Relaxed structures: EuCuSeF

Superlattices of EuCuSeF and BaCuSeF were built with (100) interfaces. Each has n planes of Eu and then n of Ba, and n was varied. Each stands free: its atoms and lattice relaxed, so the two kinds of layer share one in-plane lattice. The two pure crystals are given unstrained, in the same structure.

EuCuSeF (P4/nmm), spin-polarized, relaxed in PBEsol (VASP):
{"group": "P4/nmm", "origin": 2, "cell": {"a": 3.957, "c": 8.636}, "sites": [["Cu", "2a", 0.25, 0.75, 0], ["Eu", "2c", 0.25, 0.25, 0.6701], ["F", "2b", 0.25, 0.75, 0.5], ["Se", "2c", 0.25, 0.25, 0.1752]]}

BaCuSeF (P4/nmm), relaxed in PBEsol (VASP):
{"group": "P4/nmm", "origin": 2, "cell": {"a": 4.168, "c": 9.04}, "sites": [["Ba", "2c", 0.25, 0.25, 0.6725], ["Cu", "2a", 0.25, 0.75, 0], ["F", "2b", 0.25, 0.75, 0.5], ["Se", "2c", 0.25, 0.25, 0.153]]}
